Crystal record: Tl4Ga4SSe7 (P3m1)

Tl4Ga4SSe7 was derived from In4Ga4SSe7 (P3m1; itself made from InSe by substitution) by replacing In by Tl.

The geometry is from r2SCAN+D3(BJ) (VASP, 520 eV cutoff) under symmetry constraints. Single-point runs followed with vdW-DF-cx (VASP). Values from PBE+D3(BJ) (GPAW) follow a separate relaxation.

Computing times, on virtual CPUs of a shared server
Method | k-points | One run
r2SCAN+D3(BJ) (VASP) | 9×9×1 | not given
r2SCAN+D3(BJ) (GPAW) | 9×9×1 | 13 min on 8 CPUs
PBE+D3(BJ) (GPAW) | 9×9×1 | 1.9 min on 8 CPUs
vdW-DF-cx (VASP) | 9×9×1 | not given
r2SCAN (VASP) | 9×9×1 | not given
HSE06@PBE (GPAW) | 5×5×1 | 3.3 min on 6 CPUs
One run is the wall time to compute the 16-atom cell from scratch, at fixed geometry with those k-points, plus any analysis of its bands, orbitals and charges, which differs between methods.

Spin-orbit coupling is left out of the properties listed below, though the crystal holds Tl. The formation energy's elemental references include the S8 molecule. In r2SCAN+D3(BJ), the valence edge lies off the points of symmetry and was only roughly located, which at times puts the hole mass 10% or more off.

The crystal is trigonal (P3m1). Its primitive cell in extended XYZ format, in Å:
16
Lattice="3.8938 0 0 -1.9469 3.3722 0 0 0 33.0129" pbc="T T T"
S 0 2.248 14.84
Ga 1.947 1.124 13.923
Ga 0 2.248 2.733
Ga 1.947 1.124 30.305
Ga 0 2.248 19.108
Se 0 2.248 9.866
Se 1.947 1.124 1.638
Se 1.947 1.124 6.79
Se 0 2.248 26.252
Se 1.947 1.124 18.015
Se 1.947 1.124 23.165
Se 0 2.248 31.402
Tl 0 2.248 5.346
Tl 1.947 1.124 11.307
Tl 0 2.248 21.721
Tl 1.947 1.124 27.693

Property | Method and value
Band gap (eV) | r2SCAN+D3(BJ) gives 0.35, vdW-DF-cx gives 0.05
Formation energy (eV/atom) | r2SCAN+D3(BJ) gives −0.419, PBE+D3(BJ) gives −0.333
Volume per atom (Å³) | r2SCAN+D3(BJ) gives 27.09, PBE+D3(BJ) gives 27.00
Harmonic-mean electron mass (m_e) | r2SCAN+D3(BJ) gives 0.085
Harmonic-mean hole mass (m_e) | r2SCAN+D3(BJ) gives 0.30

In r2SCAN+D3(BJ) the gap is nearly direct; the valence edge is mainly Se p.